Relaxed structures: Ge7Si

In Ge7Si, one Si atom in 4 was replaced by B, P or Sb. All runs used one cell of 32 atoms, in which the atoms and the lattice relaxed.

B substituting for Si in Ge7Si (Amm2), 1 in 4, relaxed in PBEsol (GPAW):
{"group": "Cmm2", "cell": {"a": 7.923, "b": 15.858, "c": 11.179}, "sites": [["B", "2a", 0, 0, 0.3747], ["Ge", "2a", 0, 0, 0.8749], ["Ge", "2b", 0, 0.5, 0.8744], ["Ge", "4c", 0.25, 0.25, 0.0008], ["Ge", "4c", 0.25, 0.25, 0.5005], ["Ge", "4d", 0.2257, 0, 0.4823], ["Ge", "4d", 0.2496, 0.5, 0.0023], ["Ge", "4e", 0, 0.11, 0.2664], ["Ge", "4e", 0, 0.1276, 0.7515], ["Ge", "4e", 0, 0.2463, 0.3729], ["Ge", "4e", 0, 0.3755, 0.7465], ["Ge", "4e", 0, 0.3758, 0.2519], ["Ge", "8f", 0.2435, 0.1242, 0.13], ["Ge", "8f", 0.2469, 0.1217, 0.6197], ["Si", "2b", 0, 0.5, 0.3772], ["Si", "4e", 0, 0.2525, 0.875]]}

P substituting for Si in Ge7Si (Amm2), 1 in 4, relaxed in PBEsol (GPAW):
{"group": "Cmm2", "cell": {"a": 8.102, "b": 15.956, "c": 11.213}, "sites": [["Ge", "2a", 0, 0, 0.8755], ["Ge", "2b", 0, 0.5, 0.8748], ["Ge", "4c", 0.25, 0.25, 0.5001], ["Ge", "4c", 0.25, 0.25, 0.9975], ["Ge", "4d", 0.2457, 0.5, 0.495], ["Ge", "4d", 0.2497, 0.5, 0.9982], ["Ge", "4e", 0, 0.1227, 0.2509], ["Ge", "4e", 0, 0.1268, 0.7515], ["Ge", "4e", 0, 0.2493, 0.3771], ["Ge", "4e", 0, 0.3741, 0.7496], ["Ge", "4e", 0, 0.3758, 0.2507], ["Ge", "8f", 0.249, 0.1249, 0.6253], ["Ge", "8f", 0.2492, 0.376, 0.1259], ["P", "2a", 0, 0, 0.3777], ["Si", "2b", 0, 0.5, 0.3736], ["Si", "4e", 0, 0.2508, 0.8762]]}

Sb substituting for Si in Ge7Si (Amm2), 1 in 4, relaxed in PBEsol (GPAW):
{"group": "Cmm2", "cell": {"a": 8.17, "b": 16.052, "c": 11.285}, "sites": [["Ge", "2a", 0, 0, 0.8754], ["Ge", "2b", 0, 0.5, 0.876], ["Ge", "4c", 0.25, 0.25, 0.4992], ["Ge", "4c", 0.25, 0.25, 0.9936], ["Ge", "4d", 0.2291, 0.5, 0.5072], ["Ge", "4d", 0.2497, 0, 0.998], ["Ge", "4e", 0, 0.126, 0.7503], ["Ge", "4e", 0, 0.1334, 0.2392], ["Ge", "4e", 0, 0.2519, 0.3771], ["Ge", "4e", 0, 0.3719, 0.7543], ["Ge", "4e", 0, 0.3767, 0.2505], ["Ge", "8f", 0.2457, 0.3744, 0.1225], ["Ge", "8f", 0.2475, 0.3729, 0.6293], ["Sb", "2a", 0, 0, 0.3771], ["Si", "2b", 0, 0.5, 0.3733], ["Si", "4e", 0, 0.2481, 0.8762]]}
